Computed properties of Sb2SeSTe (Cc)

Sb2SeSTe was derived from Ga2Se2Te (I41md) by replacing 50% of the Se by S in an ordered pattern, then replacing Ga by Sb.

How was it computed?
We optimised the atoms and lattice with plane-wave r2SCAN in our DFT code, keeping the symmetry. We then ran WC (Quantum ESPRESSO) on the result. For comparison we relaxed it with PBEsol (our DFT code).

Computing times, on virtual CPUs of a shared AMD EPYC server
Method | k-points | One run
r2SCAN (our DFT code) | 5×5×5 | 2.7 min on 1 CPU
r2SCAN (VASP) | 5×5×5 | not given
PBEsol (our DFT code) | 5×5×5 | 1.9 min on 1 CPU
WC (Quantum ESPRESSO) | 5×5×5 | not given
r2SCAN+D3(BJ) (GPAW) | 5×5×5 | not given
One run is the wall time to compute the 10-atom cell from scratch, at fixed geometry with those k-points, plus any analysis of its bands, orbitals and charges, which differs between methods.

An atom moved by 2.7 Å as the cell relaxed, so its bonds may not be those that it was built with. The cell's proportions changed by 99% as it relaxed. Spin-orbit coupling is left out of the properties listed below, though the crystal holds Sb and Te. The formation energy's elemental references include the S8 molecule.

Where are the atoms?
data_Sb2SeSTe
_symmetry_space_group_name_H-M 'Cc'
_symmetry_Int_Tables_number 9
_cell_length_a 6.981
_cell_length_b 13.352
_cell_length_c 7.998
_cell_angle_alpha 90
_cell_angle_beta 115.49
_cell_angle_gamma 90
loop_
_atom_site_label
_atom_site_fract_x
_atom_site_fract_y
_atom_site_fract_z
Sb1 0.0044 0.0187 0.1926
Sb2 0.1939 0.2743 0.4314
Se1 0.227 0.6479 0.2396
S1 0.0522 0.154 0.9993
Te1 0.3471 0.0755 0.5362

What does the calculation predict?
Method | Band gap (eV) | Formation energy (eV/atom) | Volume per atom (Å³) | Bulk modulus (GPa)
r2SCAN | 1.25 | −0.180 | 33.64 | n/a
PBEsol | 0.39 | −0.138 | 28.89 | 16
WC | 0.97 | n/a | n/a | n/a

In r2SCAN the gap is nearly direct; the valence edge is mainly Se p and Te p. The hybrid HSE06 in our DFT code has no result, as it relaxes the crystal to another structure. The hybrid HISS in our DFT code has no result, as its relaxation didn't settle in 14 steps.

What is known of its stability?
At 0 K, r2SCAN finds no imaginary vibration at the zone centre.